Crystal record: CaCdFe4O8 (R3m)

CaCdFe4O8 was built from CaZnFe4O8 (R3m; itself made from MgZnFe4O8 by substitution) by replacing Zn by Cd.

How was it computed?
We optimised the atoms and lattice with plane-wave PBE in VASP, keeping the symmetry. We then ran local-orbital PBE+U (GPAW; U = 5.0 eV on Cu 3d, U = 4.0 eV on Fe 3d) on the result. For comparison we relaxed it with the machine-learned potential PET-OMat-S.

Computing times, on virtual CPUs of a shared server
Method | k-points | One run
PBE (VASP) | 7×7×7 | not given
PBE+U (GPAW) | 7×7×7 | 19 min on 4 CPUs
PET-OMat-S | n/a | under 1 s on 1 CPU
One run is the wall time to compute the 14-atom cell from scratch, at fixed geometry with those k-points, plus any analysis of its bands, orbitals and charges, which differs between methods.

Bulk CaCdFe4O8 was computed with one antiparallel order, which can lower its symmetry. At its relaxed geometry under PBE, the parallel order ends about 225 meV per magnetic atom higher, and no other order was tried.

Where are the atoms?
The crystal is trigonal (R3m). Its primitive cell in extended XYZ format, in Å:
14
Lattice="-1.7417 -5.2844 -3.0167 3.4833 -5.2844 0 -1.7417 -5.2844 3.0167" pbc="T T T"
O 0 -2.125 0
O -0.779 -4.285 -1.349
O 1.558 -4.285 0
O -0.779 -4.285 1.349
O 0 -10.065 0
O 0.847 -7.489 1.467
O -1.694 -7.489 0
O 0.847 -7.489 -1.467
Ca 0 -5.922 0
Fe -0.865 -8.573 -1.499
Fe 1.731 -8.573 0
Fe -0.865 -8.573 1.499
Fe 0 -12.012 0
Cd 0 -15.843 0

What is known of its stability?
At 0 K, PET-OMat-S finds no imaginary vibration at the zone centre.

What does the calculation predict?
Band gap (eV): PBE gives 0.00, PBE+U gives 1.09
Formation energy (eV/atom): PBE gives −1.413
Spin moment per atom (μB): PBE gives 0.57, PBE+U gives 0.71
Volume per atom (Å³): PBE gives 11.90, PET-OMat-S gives 12.38

It has no band gap in PBE, and the states at the Fermi level are mainly Fe d.